Relaxed structures: AlAsO4

In AlAsO4, every As atom was replaced by P, Sb or Bi. Each began in the structure of AlAsO4, and the atoms and the lattice relaxed within its symmetry.

AlPO4 (P3121), held on the lattice of AlAsO4, relaxed in PBE (VASP):
{"group": "P3_121", "cell": {"a": 5.141, "c": 11.467}, "sites": [["Al", "3a", 0, 0.4888, "2/3"], ["O", "6c", 0.1711, 0.7502, 0.2527], ["O", "6c", 0.2034, 0.782, 0.7658], ["P", "3b", 0, 0.4891, "1/6"]]}
